Monoclinic LiAgCo2O4 from first principles

The starting structure is that of LiCoO2 (R-3m), with half of the Li replaced by Ag in one ordered arrangement.

The geometry is from PBEsol (VASP, 520 eV cutoff) under symmetry constraints.

Computing times, on virtual CPUs of a shared server
Method | k-points | One run
PBEsol (VASP) | 9×9×5 | 4.7 min on 1 CPU
One run is the wall time to compute the 8-atom cell from scratch, at fixed geometry with those k-points, plus any analysis of its bands, orbitals and charges, which differs between methods.

The properties listed below are for a state with no moment on Co. In PBEsol, the conduction edge lies off the points of symmetry and was only roughly located, which at times puts the electron mass 10% or more off.

The crystal is monoclinic (C2/m). Its primitive cell in JSON:
{"lattice_angstrom": [[5.3624, -1.4276, 0.0059], [5.3624, 1.4276, 0.0059], [-0.9418, 0.0, 4.8802]], "species": ["Li", "O", "O", "O", "O", "Co", "Co", "Ag"], "fractional": [[0.0, 0.0, 0.0], [0.3454, 0.3454, 0.113], [0.16, 0.16, 0.3704], [0.84, 0.84, 0.6296], [0.6546, 0.6546, 0.887], [0.7523, 0.7523, 0.2485], [0.2477, 0.2477, 0.7515], [0.5, 0.5, 0.5]]}

Li has 6 O at 2.27 to 2.33 Å; Co has 6 O at 1.90 to 1.95 Å; Ag has 6 O at 2.29 to 2.41 Å.

Band gap (eV): PBEsol gives 0.41
Formation energy (eV/atom): PBEsol gives −1.057
Volume per atom (Å³): PBEsol gives 9.34
Bulk modulus (GPa): PBEsol gives 146
Harmonic-mean electron mass (m_e): PBEsol gives 0.898
Shear modulus (GPa): PBEsol gives 26
Debye temperature from elasticity (K): PBEsol gives 319
Highest TO phonon at Γ (cm⁻¹): PBEsol gives 557

In PBEsol the gap is nearly direct; the valence edge is mainly Co d; the conduction edge is mainly Co d. In Quantum ESPRESSO, PBEsol gives a band gap of 0.51 eV. The machine-learned potential PET-OMat-S has no result, as it relaxes the parent to another structure.

At 0 K, PBEsol finds it unstable, with imaginary vibration at the zone centre (down to 105i cm⁻¹).